Relaxed structures: Ti3Sn

One point defect at a time was put into Ti3Sn: Ti vacancy; Ti-on-Sn antisite. The perfect cell has 32 atoms. Its lattice was held, and the atoms relaxed.

A neutral Ti vacancy in Ti3Sn (Pm-3n), 32-atom cell, relaxed in r2SCAN:
{"group": "I-4m2", "cell": {"a": 10.455, "c": 10.455}, "sites": [["Sn", "8i", 0, 0.246, 0.3723], ["Sn", "8i", 0, 0.2518, 0.8774], ["Ti", "2b", 0, 0, 0.5], ["Ti", "2c", 0, 0.5, 0.25], ["Ti", "2d", 0, 0.5, 0.75], ["Ti", "4e", 0, 0, 0.2331], ["Ti", "4f", 0, 0.5, 0.0029], ["Ti", "16j", 0.1231, 0.2487, 0.6269], ["Ti", "16j", 0.128, 0.2536, 0.1258]]}

A neutral Ti vacancy in Ti3Sn (Pm-3n), 32-atom cell, relaxed in PBEsol:
{"group": "I-4m2", "cell": {"a": 10.354, "c": 10.354}, "sites": [["Sn", "8i", 0, 0.2464, 0.373], ["Sn", "8i", 0, 0.2509, 0.8776], ["Ti", "2b", 0, 0, 0.5], ["Ti", "2c", 0, 0.5, 0.25], ["Ti", "2d", 0, 0.5, 0.75], ["Ti", "4e", 0, 0, 0.2335], ["Ti", "4f", 0, 0.5, 0.0007], ["Ti", "16j", 0.1234, 0.2488, 0.6271], ["Ti", "16j", 0.1276, 0.2536, 0.126]]}

A neutral Ti-on-Sn antisite in Ti3Sn (Pm-3n), 32-atom cell, relaxed in r2SCAN:
{"group": "Im-3", "cell": {"a": 10.455}, "sites": [["Sn", "6b", 0, 0, 0.5], ["Sn", "8c", 0.25, 0.25, 0.25], ["Ti", "2a", 0, 0, 0], ["Ti", "24g", 0, 0.1254, 0.2395], ["Ti", "24g", 0, 0.377, 0.2515]]}

A neutral Ti-on-Sn antisite in Ti3Sn (Pm-3n), 32-atom cell, relaxed in PBEsol:
{"group": "Im-3", "cell": {"a": 10.354}, "sites": [["Sn", "6b", 0, 0, 0.5], ["Sn", "8c", 0.25, 0.25, 0.25], ["Ti", "2a", 0, 0, 0], ["Ti", "24g", 0, 0.1253, 0.2404], ["Ti", "24g", 0, 0.3768, 0.2515]]}
